Monoclinic LuGdO4 from first principles

This crystal was derived from LuYO4 (Cm) by replacing Y by Gd.

Method
The geometry is from PBEsol (our DFT code, 420 eV cutoff) under symmetry constraints. Single-point runs followed with the hybrid HSE06 (our DFT code) and PBEsol+U (VASP; U = 6 eV on Gd f, U = 6 eV on Dy f).

Computing times, on virtual CPUs of a shared AMD EPYC server
Method | k-points | One run
PBEsol (our DFT code) | 11×11×6 | 70 s on 8 CPUs
PBEsol+U (VASP) | 11×11×6 | not given
r2SCAN (VASP) | 11×11×6 | not given
TM (VASP) | 11×11×6 | not given
HSE06 (our DFT code) | 10×10×6 | 8.7 min on 8 CPUs
One run is the wall time to compute the 6-atom cell from scratch, at fixed geometry with those k-points, plus any analysis of its bands, orbitals and charges, which differs between methods.

PBEsol: Without U the 4f levels lie too near the Fermi level. HSE06: An open 4f shell can settle in one of several states, which need not be the lowest. PBEsol+U: An open 4f shell can settle in one of several states. Bulk LuGdO4 was computed with parallel spins. At its relaxed geometry under PBEsol, the lower of two antiparallel starts ends within 15 meV per magnetic atom, so the true order is left open.

Structure
The crystal is monoclinic (Cm). Its primitive cell in POSCAR format:
LuGdO4
1.0
3.376 -1.8426 -0.0096
3.376 1.8426 -0.0096
-0.6362 0 6.0726
O Gd Lu
4 1 1
Direct
0.9667 0.9667 0.6344
0.6726 0.6726 0.926
0.412 0.412 0.2095
0.2276 0.2276 0.3169
0.6356 0.6356 0.5432
0.0005 0.0005 0.0007

Gd has 7 O at 2.25 to 2.42 Å; Lu has 7 O at 2.21 to 2.35 Å.

Properties
Property | PBEsol | HSE06 | PBEsol+U
Band gap (eV) | 2.95 | 5.61 | 3.59
Formation energy (eV/atom) | −2.985 | n/a | n/a
Spin moment per atom (μB) | 1.17 | 1.17 | 1.16
Volume per atom (Å³) | 12.59 | n/a | n/a
Harmonic-mean hole mass (m_e) | 2.22 | n/a | n/a

In PBEsol the valence edge is mainly O p; the conduction edge is mainly Gd f.

Stability
At 0 K, the machine-learned potential SevenNet-0 finds no imaginary vibration in a supercell of 48 atoms.